Relaxed structures: V3Cr

In V3Cr, one Cr atom in 8 was replaced by Mn or Fe. All runs used one cell of 32 atoms, in which the atoms and the lattice relaxed.

Mn substituting for Cr in V3Cr (P4/mmm), 1 in 8, relaxed in r2SCAN:
{"group": "I4/mmm", "cell": {"a": 8.261, "c": 11.886}, "sites": [["Cr", "2b", 0, 0, 0.5], ["Cr", "4c", 0, 0.5, 0], ["Cr", "8h", 0.2496, 0.2496, 0], ["Mn", "2a", 0, 0, 0], ["V", "4d", 0, 0.5, 0.25], ["V", "4e", 0, 0, 0.2506], ["V", "8f", 0.25, 0.25, 0.25], ["V", "16n", 0, 0.2487, 0.1195], ["V", "16n", 0, 0.2505, 0.38]]}

Mn substituting for Cr in V3Cr (P4/mmm), 1 in 8, relaxed in PBEsol:
{"group": "I4/mmm", "cell": {"a": 8.209, "c": 11.769}, "sites": [["Cr", "2b", 0, 0, 0.5], ["Cr", "4c", 0, 0.5, 0], ["Cr", "8h", 0.2496, 0.2496, 0], ["Mn", "2a", 0, 0, 0], ["V", "4d", 0, 0.5, 0.25], ["V", "4e", 0, 0, 0.2503], ["V", "8f", 0.25, 0.25, 0.25], ["V", "16n", 0, 0.2489, 0.1203], ["V", "16n", 0, 0.2504, 0.3792]]}

Mn substituting for Cr in V3Cr (P4/mmm), 1 in 8, relaxed in HISS:
{"group": "I4/mmm", "cell": {"a": 8.101, "c": 12.095}, "sites": [["Cr", "2b", 0, 0, 0.5], ["Cr", "4c", 0, 0.5, 0], ["Cr", "8h", 0.2491, 0.2491, 0], ["Mn", "2a", 0, 0, 0], ["V", "4d", 0, 0.5, 0.25], ["V", "4e", 0, 0, 0.2506], ["V", "8f", 0.25, 0.25, 0.25], ["V", "16n", 0, 0.2487, 0.1155], ["V", "16n", 0, 0.2505, 0.3843]]}

Mn substituting for Cr in V3Cr (P4/mmm), 1 in 8, relaxed in HSE06:
{"group": "I4/mmm", "cell": {"a": 8.158, "c": 11.999}, "sites": [["Cr", "2b", 0, 0, 0.5], ["Cr", "4c", 0, 0.5, 0], ["Cr", "8h", 0.2493, 0.2493, 0], ["Mn", "2a", 0, 0, 0], ["V", "4d", 0, 0.5, 0.25], ["V", "4e", 0, 0, 0.2506], ["V", "8f", 0.25, 0.25, 0.25], ["V", "16n", 0, 0.2487, 0.1172], ["V", "16n", 0, 0.2505, 0.3823]]}

Fe substituting for Cr in V3Cr (P4/mmm), 1 in 8, relaxed in r2SCAN:
{"group": "I4/mmm", "cell": {"a": 8.253, "c": 11.888}, "sites": [["Cr", "2b", 0, 0, 0.5], ["Cr", "4c", 0, 0.5, 0], ["Cr", "8h", 0.2487, 0.2487, 0], ["Fe", "2a", 0, 0, 0], ["V", "4d", 0, 0.5, 0.25], ["V", "4e", 0, 0, 0.25], ["V", "8f", 0.25, 0.25, 0.25], ["V", "16n", 0, 0.2493, 0.1197], ["V", "16n", 0, 0.2503, 0.3801]]}

Fe substituting for Cr in V3Cr (P4/mmm), 1 in 8, relaxed in PBEsol:
{"group": "I4/mmm", "cell": {"a": 8.203, "c": 11.767}, "sites": [["Cr", "2b", 0, 0, 0.5], ["Cr", "4c", 0, 0.5, 0], ["Cr", "8h", 0.2488, 0.2488, 0], ["Fe", "2a", 0, 0, 0], ["V", "4d", 0, 0.5, 0.25], ["V", "4e", 0, 0, 0.2498], ["V", "8f", 0.25, 0.25, 0.25], ["V", "16n", 0, 0.2495, 0.1205], ["V", "16n", 0, 0.2503, 0.3792]]}

Fe substituting for Cr in V3Cr (P4/mmm), 1 in 8, relaxed in HISS:
{"group": "I4/mmm", "cell": {"a": 8.107, "c": 12.054}, "sites": [["Cr", "2b", 0, 0, 0.5], ["Cr", "4c", 0, 0.5, 0], ["Cr", "8h", 0.2475, 0.2475, 0], ["Fe", "2a", 0, 0, 0], ["V", "4d", 0, 0.5, 0.25], ["V", "4e", 0, 0, 0.2497], ["V", "8f", 0.25, 0.25, 0.25], ["V", "16n", 0, 0.2494, 0.1163], ["V", "16n", 0, 0.2502, 0.3843]]}

Fe substituting for Cr in V3Cr (P4/mmm), 1 in 8, relaxed in HSE06:
{"group": "I4/mmm", "cell": {"a": 8.168, "c": 11.943}, "sites": [["Cr", "2b", 0, 0, 0.5], ["Cr", "4c", 0, 0.5, 0], ["Cr", "8h", 0.248, 0.248, 0], ["Fe", "2a", 0, 0, 0], ["V", "4d", 0, 0.5, 0.25], ["V", "4e", 0, 0, 0.2498], ["V", "8f", 0.25, 0.25, 0.25], ["V", "16n", 0, 0.2494, 0.118], ["V", "16n", 0, 0.2502, 0.382]]}
